Relaxed structures: W2MoN3

One point defect at a time was put into strained W2MoN3: Mo vacancy; W vacancy; B interstitial. The perfect cell has 24 atoms. Its lattice was held, and the atoms relaxed.

A neutral Mo vacancy in W2MoN3 (P-6m2), under +2% of biaxial strain in the (0001) plane, 24-atom cell, relaxed in PBEsol:
{"group": "P-6m2", "cell": {"a": 5.802, "c": 8.47}, "sites": [["Mo", "3k", 0.1669, 0.3338, 0.5], ["N", "1a", 0, 0, 0], ["N", "2g", 0, 0, 0.3369], ["N", "3j", 0.5011, 0.0022, 0], ["N", "6n", 0.0041, 0.502, 0.3247], ["W", "2i", "2/3", "1/3", 0.1764], ["W", "6n", 0.1695, 0.339, 0.1675]]}

A neutral W vacancy in W2MoN3 (P-6m2), under +2% of biaxial strain in the (0001) plane, 24-atom cell, relaxed in PBEsol:
{"group": "P3m1", "cell": {"a": 5.802, "c": 8.47}, "sites": [["Mo", "1c", "2/3", "1/3", 0.4865], ["Mo", "3d", 0.1715, 0.3431, 0.4999], ["N", "1a", 0, 0, 0.0062], ["N", "1a", 0, 0, 0.3208], ["N", "1a", 0, 0, 0.6711], ["N", "3d", 0.005, 0.5025, 0.3345], ["N", "3d", 0.0055, 0.5027, 0.9942], ["N", "3d", 0.5016, 0.0032, 0.6722], ["W", "1c", "2/3", "1/3", 0.8419], ["W", "3d", 0.167, 0.334, 0.1683], ["W", "3d", 0.17, 0.3401, 0.8329]]}

A neutral B interstitial in W2MoN3 (P-6m2), under +2% of biaxial strain in the (0001) plane, 24-atom cell, relaxed in PBEsol:
25
Lattice="2.9009 5.0245 0 -5.8018 0 0 0 0 8.4701" pbc="T T T"
W -4.284 2.525 1.344
W -1.405 2.503 1.327
W -2.863 4.985 1.344
W 0.038 5.019 1.384
N -2.796 1.722 2.554
N -1.424 4.099 2.554
N 1.511 4.169 2.595
B 0.077 1.647 2.83
N -4.714 1.064 3.8
Mo -1.66 2.65 4.122
Mo -0.505 0.091 4.32
Mo -3.145 0.158 4.323
Mo 1.134 2.93 4.32
N -2.987 1.791 5.747
N -0.182 1.797 5.744
N -1.58 4.229 5.747
N 1.277 4.305 5.836
W -0.06 0.08 7.047
W 1.366 2.55 7.047
W -1.552 2.588 7.026
W -3.023 0.088 7.068
N -2.909 1.69 8.426
N -1.453 4.213 8.426
N 1.395 4.236 8.436
N 0.005 1.689 8.458
